Relaxed structures: GaAl2As3

One point defect at a time was put into GaAl2As3: Ga vacancy (site 1 of 2); As vacancy (site 1 of 6); Al-on-As antisite (site 6 of 6). The perfect cell has 24 atoms. Its lattice was held, and the atoms relaxed.

GaAl2As3 (Pm), relaxed in PBEsol (GPAW):
{"group": "Pm", "cell": {"a": 6.96, "b": 4.025, "c": 9.846, "beta": 90.06}, "sites": [["Al", "1a", 0.3341, 0, 0.6663], ["Al", "1a", 0.6666, 0, 0.3336], ["Al", "1b", 0.1664, 0.5, 0.3336], ["Al", "1b", 0.5005, 0.5, 0.9998], ["As", "1a", 0.001, 0, 0.7498], ["As", "1a", 0.3331, 0, 0.4163], ["As", "1a", 0.6657, 0, 0.0836], ["As", "1b", 0.1674, 0.5, 0.0837], ["As", "1b", 0.4991, 0.5, 0.7501], ["As", "1b", 0.8331, 0.5, 0.4161], ["Ga", "1a", 0.9997, 0, 0], ["Ga", "1b", 0.8332, 0.5, 0.6669]]}

A neutral Ga vacancy (site 1 of 2) in GaAl2As3 (Pm), 24-atom cell, relaxed in r2SCAN (VASP):
23
Lattice="-6.9462 4.0148 0.0024 6.9462 4.0148 -0.0024 0.0034 -4.0148 -9.825" pbc="T T T"
Al 3.482 -1.983 -9.797
Ga -0.012 0 -9.806
Al 3.482 1.983 -9.797
As -0.013 4.015 -7.511
As -0.004 0 -7.353
As -3.483 2.009 -7.347
As 3.463 2.006 -7.349
Ga -5.821 1.966 -6.584
Ga 1.125 2.048 -6.586
Al -2.287 4.015 -6.584
Al -2.324 0 -6.543
As -2.317 0 -4.079
As -5.804 1.999 -4.095
As 1.142 2.016 -4.097
As -2.293 4.015 -4.109
Al 2.316 0 -3.308
Al 2.31 4.015 -3.277
Al -1.162 2.001 -3.232
Al -1.162 6.029 -3.232
As -4.526 4.015 -0.853
As -1.135 1.966 -0.772
As 2.302 4.015 -0.813
As -1.135 6.064 -0.772

A neutral Ga vacancy (site 1 of 2) in GaAl2As3 (Pm), 24-atom cell, relaxed in PBEsol (GPAW):
23
Lattice="-6.9597 4.0254 0.0034 6.9597 4.0254 -0.0034 0.0049 -4.0254 -9.8461" pbc="T T T"
As -0.026 4.025 -7.64
As -0.003 0 -7.38
As -3.484 2.015 -7.375
As 3.476 2.011 -7.378
Al -2.325 0 -6.556
Ga -5.838 1.957 -6.62
Ga 1.122 2.069 -6.623
Al -2.281 4.025 -6.588
As -2.315 0 -4.082
As -5.816 2 -4.114
As 1.144 2.026 -4.118
As -2.29 4.025 -4.082
Al 2.309 0 -3.294
Al 2.317 4.025 -3.275
Al -1.153 1.997 -3.207
Al -1.153 6.054 -3.207
As -4.694 4.025 -0.803
As 2.32 4.025 -0.806
As -1.078 1.885 -0.725
As -1.078 6.166 -0.725
Al -3.463 2.02 0.001
Ga -0.026 4.025 -0.005
Al -3.463 6.031 0.001

A neutral As vacancy (site 1 of 6) in GaAl2As3 (Pm), 24-atom cell, spin-polarized, relaxed in r2SCAN (VASP):
23
Lattice="-6.9462 4.0148 0.0024 6.9462 4.0148 -0.0024 0.0034 -4.0148 -9.825" pbc="T T T"
Al -3.408 2.007 -9.816
Al 3.106 2.007 -9.661
As -0.022 -0.039 -7.493
As -0.022 4.054 -7.493
As -3.466 2.007 -7.36
As 3.486 2.007 -7.26
Ga 1.141 -2.007 -6.571
Ga 1.077 2.007 -6.599
Al -2.27 0.046 -6.505
Al -2.27 3.968 -6.505
As -5.77 2.007 -4.104
As 1.203 2.007 -4.063
As -2.213 0.075 -4.015
As -2.213 3.94 -4.015
Al -4.56 3.994 -3.306
Al 2.386 4.035 -3.308
Al -1.146 6.022 -3.27
Al -0.998 2.007 -2.939
As 2.32 3.976 -0.842
As -4.626 4.054 -0.84
As -1.117 6.022 -0.831
Ga -0.128 0.199 -0.225
Ga -0.128 3.815 -0.225

A neutral As vacancy (site 1 of 6) in GaAl2As3 (Pm), 24-atom cell, spin-polarized, relaxed in PBEsol (GPAW):
23
Lattice="-6.9597 4.0254 0.0034 6.9597 4.0254 -0.0034 0.0049 -4.0254 -9.8461" pbc="T T T"
Al -3.406 2.013 -9.839
Al 3.116 2.013 -9.671
As -0.031 -0.044 -7.533
As -0.031 4.07 -7.533
As -3.478 2.013 -7.376
As 3.493 2.013 -7.252
Ga 1.133 -2.013 -6.586
Ga 1.064 2.013 -6.625
Al -2.271 0.055 -6.51
Al -2.271 3.971 -6.51
As -5.787 2.013 -4.109
As 1.202 2.013 -4.074
As -2.198 0.099 -4.011
As -2.198 3.927 -4.011
Al 5.8 2.013 -3.285
Al -4.56 4.005 -3.323
Al 2.4 4.046 -3.327
Al -0.977 2.013 -2.869
As 2.321 3.982 -0.85
As -4.638 4.069 -0.846
As -1.11 6.038 -0.835
Ga -0.137 0.222 -0.25
Ga -0.137 3.803 -0.25

A neutral Al-on-As antisite (site 6 of 6) in GaAl2As3 (Pm), 24-atom cell, spin-polarized, relaxed in r2SCAN (VASP):
24
Lattice="-6.9462 4.0148 0.0024 6.9462 4.0148 -0.0024 0.0034 -4.0148 -9.825" pbc="T T T"
Al -3.461 2.007 -7.471
As 0.001 0.003 -7.375
As 3.463 2.007 -7.377
As 0.001 4.011 -7.375
Al -2.279 -0.06 -6.451
Al 4.668 0.06 -6.453
Ga -5.781 2.007 -6.528
Ga 1.149 2.007 -6.545
As -5.809 2.007 -4.105
As 1.157 2.007 -4.096
As -2.304 -0.017 -4.024
As -2.304 4.032 -4.024
Al 2.295 -0.016 -3.301
Al -1.147 2.007 -3.26
Al 2.295 4.03 -3.301
Al -1.132 6.022 -3.227
As -4.648 3.99 -0.865
As 2.298 4.039 -0.868
As -1.158 2.007 -0.808
As -1.142 6.022 -0.814
Al 3.452 2.007 -0.127
Ga 0.002 -0.001 -0.005
Al -3.481 2.007 -0.016
Ga 0.002 4.016 -0.005

A neutral Al-on-As antisite (site 6 of 6) in GaAl2As3 (Pm), 24-atom cell, spin-polarized, relaxed in PBEsol (GPAW):
24
Lattice="-6.9597 4.0254 0.0034 6.9597 4.0254 -0.0034 0.0049 -4.0254 -9.8461" pbc="T T T"
Al -3.437 2.013 -7.498
As -0.003 0.001 -7.388
As 3.471 2.013 -7.392
As -0.003 4.024 -7.388
Ga -5.775 2.013 -6.555
Ga 1.148 2.013 -6.556
Al -2.288 -0.061 -6.458
Al 4.672 0.061 -6.462
As -5.818 2.013 -4.121
As 1.161 2.013 -4.098
As -2.309 -0.018 -4.026
As -2.309 4.044 -4.026
Al 2.298 -0.019 -3.308
Al -1.149 2.013 -3.267
Al 2.298 4.044 -3.308
Al -1.129 6.038 -3.235
As -4.658 3.998 -0.865
As 2.302 4.053 -0.869
As -1.163 2.013 -0.811
As -1.148 6.038 -0.817
Al 3.453 2.013 -0.138
Al -3.487 2.013 -0.013
Ga -0.002 4.027 -0.004
Ga 6.958 4.023 -0.007
